Relaxed structures: InGaAl4Sb6

In InGaAl4Sb6, a fraction x of the Sb atoms was replaced by As. Every composition used one cell of 12 atoms with 6 of these sites, and the atoms and the lattice relaxed.

InGaAl4Sb6 (Cm), relaxed in PBEsol (VASP):
{"group": "Cm", "cell": {"a": 22.818, "b": 4.399, "c": 7.616, "beta": 109.48}, "sites": [["Al", "2a", 0.0011, 0, 0.0033], ["Al", "2a", 0.0012, 0.5, 0.4988], ["Al", "2a", 0.1658, 0.5, 0.9962], ["Al", "2a", 0.1662, 0, 0.5021], ["Ga", "2a", 0.3333, 0, 0.9996], ["In", "2a", 0.3328, 0.5, 0.5005], ["Sb", "2a", 0.0407, 0.5, 0.8726], ["Sb", "2a", 0.0424, 0, 0.3772], ["Sb", "2a", 0.2029, 0.5, 0.3688], ["Sb", "2a", 0.2092, 0, 0.8765], ["Sb", "2a", 0.3765, 0.5, 0.8889], ["Sb", "2a", 0.378, 0, 0.3654]]}

InGaAl4Sb6 (Cm), relaxed in r2SCAN (VASP):
{"group": "Cm", "cell": {"a": 22.9, "b": 4.411, "c": 7.641, "beta": 109.49}, "sites": [["Al", "2a", 0.0011, 0, 0.9989], ["Al", "2a", 0.0013, 0.5, 0.5036], ["Al", "2a", 0.1658, 0.5, 0.3351], ["Al", "2a", 0.166, 0, 0.8303], ["Ga", "2a", 0.3334, 0, 0.6667], ["In", "2a", 0.3327, 0.5, 0.1651], ["Sb", "2a", 0.0408, 0.5, 0.2089], ["Sb", "2a", 0.0424, 0, 0.7077], ["Sb", "2a", 0.2027, 0.5, 0.0368], ["Sb", "2a", 0.209, 0, 0.5419], ["Sb", "2a", 0.3766, 0.5, 0.8643], ["Sb", "2a", 0.3783, 0, 0.3908]]}

InGaAl4Sb6 (Cm), relaxed in GAM (VASP):
{"group": "Cm", "cell": {"a": 23.346, "b": 4.498, "c": 7.787, "beta": 109.48}, "sites": [["Al", "2a", 0.3347, 0, 0.0034], ["Al", "2a", 0.3348, 0.5, 0.4992], ["Al", "2a", 0.4984, 0, 0.4999], ["Al", "2a", 0.4986, 0.5, 0.9959], ["Ga", "2a", 0.1663, 0.5, 0.0004], ["In", "2a", 0.1671, 0, 0.5009], ["Sb", "2a", 0.1208, 0.5, 0.6331], ["Sb", "2a", 0.1224, 0, 0.1118], ["Sb", "2a", 0.2921, 0.5, 0.1249], ["Sb", "2a", 0.2979, 0, 0.6315], ["Sb", "2a", 0.4578, 0.5, 0.6225], ["Sb", "2a", 0.4591, 0, 0.1263]]}

InGaAl4Sb4As2 (Cm), relaxed in PBEsol (VASP):
{"group": "Cm", "cell": {"a": 22.266, "b": 4.286, "c": 7.43, "beta": 109.4}, "sites": [["Al", "2a", 0.0037, 0.5, 0.5048], ["Al", "2a", 0.1687, 0, 0.4873], ["Al", "2a", 0.1694, 0.5, 0.0178], ["Al", "2a", 0.4921, 0.5, 0.9908], ["As", "2a", 0.2041, 0.5, 0.3734], ["As", "2a", 0.3741, 0.5, 0.8848], ["Ga", "2a", 0.3363, 0, 0.9927], ["In", "2a", 0.3297, 0.5, 0.5083], ["Sb", "2a", 0.0412, 0.5, 0.8809], ["Sb", "2a", 0.0426, 0, 0.3686], ["Sb", "2a", 0.2099, 0, 0.8733], ["Sb", "2a", 0.3782, 0, 0.3673]]}

InGaAl4Sb4As2 (Cm), relaxed in r2SCAN (VASP):
{"group": "Cm", "cell": {"a": 22.329, "b": 4.293, "c": 7.449, "beta": 109.43}, "sites": [["Al", "2a", 0.0034, 0.5, 0.5045], ["Al", "2a", 0.1686, 0, 0.4872], ["Al", "2a", 0.1693, 0.5, 0.0176], ["Al", "2a", 0.4923, 0.5, 0.9916], ["As", "2a", 0.2038, 0.5, 0.3728], ["As", "2a", 0.3747, 0.5, 0.8849], ["Ga", "2a", 0.3365, 0, 0.9926], ["In", "2a", 0.3296, 0.5, 0.5082], ["Sb", "2a", 0.0411, 0.5, 0.8804], ["Sb", "2a", 0.0426, 0, 0.3695], ["Sb", "2a", 0.21, 0, 0.8735], ["Sb", "2a", 0.3782, 0, 0.3671]]}

InGaAl4Sb4As2 (Cm), relaxed in GAM (VASP):
{"group": "Cm", "cell": {"a": 22.766, "b": 4.382, "c": 7.595, "beta": 109.45}, "sites": [["Al", "2a", 0.0068, 0, 0.0081], ["Al", "2a", 0.3313, 0, 0.9831], ["Al", "2a", 0.3323, 0.5, 0.5125], ["Al", "2a", 0.4964, 0, 0.4957], ["As", "2a", 0.1243, 0, 0.1152], ["As", "2a", 0.2966, 0, 0.6278], ["Ga", "2a", 0.1634, 0.5, 0.0062], ["In", "2a", 0.1701, 0, 0.4926], ["Sb", "2a", 0.1209, 0.5, 0.6311], ["Sb", "2a", 0.291, 0.5, 0.1265], ["Sb", "2a", 0.4578, 0.5, 0.6306], ["Sb", "2a", 0.4591, 0, 0.1207]]}

InGaAl4Sb2As4 (Cm), relaxed in HSE06 (VASP):
{"group": "Cm", "cell": {"a": 21.697, "b": 4.179, "c": 7.24, "beta": 109.41}, "sites": [["Al", "2a", 0.1611, 0.5, 0.3181], ["Al", "2a", 0.1694, 0, 0.8474], ["Al", "2a", 0.4974, 0.5, 0.0096], ["Al", "2a", 0.4988, 0, 0.4837], ["As", "2a", 0.0388, 0.5, 0.2021], ["As", "2a", 0.2032, 0.5, 0.0403], ["As", "2a", 0.3772, 0.5, 0.8707], ["As", "2a", 0.3793, 0, 0.3871], ["Ga", "2a", 0.341, 0, 0.6717], ["In", "2a", 0.3319, 0.5, 0.1689], ["Sb", "2a", 0.041, 0, 0.7088], ["Sb", "2a", 0.2108, 0, 0.5416]]}

InGaAl4Sb2As4 (Cm), relaxed in PBEsol (VASP):
{"group": "Cm", "cell": {"a": 21.682, "b": 4.179, "c": 7.234, "beta": 109.44}, "sites": [["Al", "2a", 0.1611, 0.5, 0.3182], ["Al", "2a", 0.1697, 0, 0.8476], ["Al", "2a", 0.4972, 0.5, 0.0098], ["Al", "2a", 0.4988, 0, 0.4834], ["As", "2a", 0.0388, 0.5, 0.2015], ["As", "2a", 0.2032, 0.5, 0.0403], ["As", "2a", 0.3768, 0.5, 0.8703], ["As", "2a", 0.3792, 0, 0.3873], ["Ga", "2a", 0.3411, 0, 0.6718], ["In", "2a", 0.3317, 0.5, 0.169], ["Sb", "2a", 0.0411, 0, 0.7091], ["Sb", "2a", 0.2112, 0, 0.5418]]}

InGaAl4Sb2As4 (Cm), relaxed in r2SCAN (VASP):
{"group": "Cm", "cell": {"a": 21.714, "b": 4.182, "c": 7.246, "beta": 109.42}, "sites": [["Al", "2a", 0.161, 0.5, 0.3178], ["Al", "2a", 0.1696, 0, 0.848], ["Al", "2a", 0.4974, 0.5, 0.0099], ["Al", "2a", 0.4987, 0, 0.4836], ["As", "2a", 0.0387, 0.5, 0.2022], ["As", "2a", 0.203, 0.5, 0.0404], ["As", "2a", 0.3773, 0.5, 0.8702], ["As", "2a", 0.3794, 0, 0.3874], ["Ga", "2a", 0.341, 0, 0.6712], ["In", "2a", 0.3318, 0.5, 0.1685], ["Sb", "2a", 0.0411, 0, 0.709], ["Sb", "2a", 0.2109, 0, 0.5419]]}

InGaAl4Sb2As4 (Cm), relaxed in GAM (VASP):
{"group": "Cm", "cell": {"a": 22.144, "b": 4.267, "c": 7.391, "beta": 109.41}, "sites": [["Al", "2a", 0.1611, 0.5, 0.3176], ["Al", "2a", 0.1687, 0, 0.8466], ["Al", "2a", 0.498, 0.5, 0.0082], ["Al", "2a", 0.499, 0, 0.4832], ["As", "2a", 0.039, 0.5, 0.2018], ["As", "2a", 0.2027, 0.5, 0.0396], ["As", "2a", 0.3783, 0.5, 0.873], ["As", "2a", 0.38, 0, 0.3889], ["Ga", "2a", 0.3406, 0, 0.6729], ["In", "2a", 0.3322, 0.5, 0.1706], ["Sb", "2a", 0.0409, 0, 0.707], ["Sb", "2a", 0.2095, 0, 0.5406]]}

InGaAl4SbAs5 (Cm), relaxed in PBEsol (VASP):
{"group": "Cm", "cell": {"a": 21.404, "b": 4.122, "c": 7.14, "beta": 109.46}, "sites": [["Al", "2a", 0.1659, 0.5, 0.3371], ["Al", "2a", 0.1724, 0, 0.8356], ["Al", "2a", 0.4973, 0, 0.4834], ["Al", "2a", 0.4984, 0.5, 0.0102], ["As", "2a", 0.0411, 0.5, 0.2071], ["As", "2a", 0.2026, 0.5, 0.0397], ["As", "2a", 0.2106, 0, 0.5409], ["As", "2a", 0.3756, 0.5, 0.8656], ["As", "2a", 0.3771, 0, 0.3887], ["Ga", "2a", 0.3347, 0, 0.6669], ["In", "2a", 0.3314, 0.5, 0.1663], ["Sb", "2a", 0.0428, 0, 0.7085]]}

InGaAl4SbAs5 (Cm), relaxed in r2SCAN (VASP):
{"group": "Cm", "cell": {"a": 21.425, "b": 4.123, "c": 7.147, "beta": 109.45}, "sites": [["Al", "2a", 0.1659, 0.5, 0.3368], ["Al", "2a", 0.1722, 0, 0.8357], ["Al", "2a", 0.4973, 0, 0.4835], ["Al", "2a", 0.4986, 0.5, 0.0104], ["As", "2a", 0.0411, 0.5, 0.2076], ["As", "2a", 0.2025, 0.5, 0.0395], ["As", "2a", 0.2104, 0, 0.5411], ["As", "2a", 0.376, 0.5, 0.8657], ["As", "2a", 0.3773, 0, 0.3887], ["Ga", "2a", 0.3348, 0, 0.6665], ["In", "2a", 0.3314, 0.5, 0.1661], ["Sb", "2a", 0.0426, 0, 0.7084]]}

InGaAl4SbAs5 (Cm), relaxed in GAM (VASP):
{"group": "Cm", "cell": {"a": 21.854, "b": 4.208, "c": 7.288, "beta": 109.43}, "sites": [["Al", "2a", 0.1655, 0.5, 0.3362], ["Al", "2a", 0.1709, 0, 0.8357], ["Al", "2a", 0.498, 0, 0.4842], ["Al", "2a", 0.4988, 0.5, 0.0096], ["As", "2a", 0.0409, 0.5, 0.2072], ["As", "2a", 0.2025, 0.5, 0.0393], ["As", "2a", 0.2093, 0, 0.5412], ["As", "2a", 0.3768, 0.5, 0.8678], ["As", "2a", 0.3783, 0, 0.388], ["Ga", "2a", 0.3352, 0, 0.6666], ["In", "2a", 0.3317, 0.5, 0.1669], ["Sb", "2a", 0.0421, 0, 0.7073]]}

InGaAl4As6 (Cm), relaxed in PBEsol (VASP):
{"group": "Cm", "cell": {"a": 21.09, "b": 4.064, "c": 7.041, "beta": 109.49}, "sites": [["Al", "2a", 0.0014, 0, 0.999], ["Al", "2a", 0.0018, 0.5, 0.5042], ["Al", "2a", 0.1655, 0.5, 0.3351], ["Al", "2a", 0.1656, 0, 0.8297], ["As", "2a", 0.0407, 0.5, 0.2088], ["As", "2a", 0.0423, 0, 0.7076], ["As", "2a", 0.2015, 0.5, 0.0356], ["As", "2a", 0.2086, 0, 0.5416], ["As", "2a", 0.3773, 0.5, 0.8631], ["As", "2a", 0.3793, 0, 0.3937], ["Ga", "2a", 0.3333, 0, 0.6668], ["In", "2a", 0.3327, 0.5, 0.1649]]}

InGaAl4As6 (Cm), relaxed in r2SCAN (VASP):
{"group": "Cm", "cell": {"a": 21.099, "b": 4.062, "c": 7.042, "beta": 109.46}, "sites": [["Al", "2a", 0.0014, 0, 0.9991], ["Al", "2a", 0.0018, 0.5, 0.5043], ["Al", "2a", 0.1654, 0, 0.8297], ["Al", "2a", 0.1655, 0.5, 0.3348], ["As", "2a", 0.0408, 0.5, 0.2089], ["As", "2a", 0.0423, 0, 0.7076], ["As", "2a", 0.2013, 0.5, 0.0352], ["As", "2a", 0.2084, 0, 0.5415], ["As", "2a", 0.3775, 0.5, 0.8634], ["As", "2a", 0.3796, 0, 0.3941], ["Ga", "2a", 0.3334, 0, 0.6666], ["In", "2a", 0.3326, 0.5, 0.165]]}

InGaAl4As6 (Cm), relaxed in GAM (VASP):
{"group": "Cm", "cell": {"a": 21.523, "b": 4.145, "c": 7.181, "beta": 109.46}, "sites": [["Al", "2a", 0.0013, 0, 0.9997], ["Al", "2a", 0.0022, 0.5, 0.5048], ["Al", "2a", 0.1649, 0, 0.8294], ["Al", "2a", 0.1651, 0.5, 0.3331], ["As", "2a", 0.0409, 0.5, 0.2089], ["As", "2a", 0.0423, 0, 0.7083], ["As", "2a", 0.2013, 0.5, 0.0345], ["As", "2a", 0.2074, 0, 0.5401], ["As", "2a", 0.3779, 0.5, 0.8653], ["As", "2a", 0.3803, 0, 0.3934], ["Ga", "2a", 0.3336, 0, 0.6662], ["In", "2a", 0.3329, 0.5, 0.1663]]}
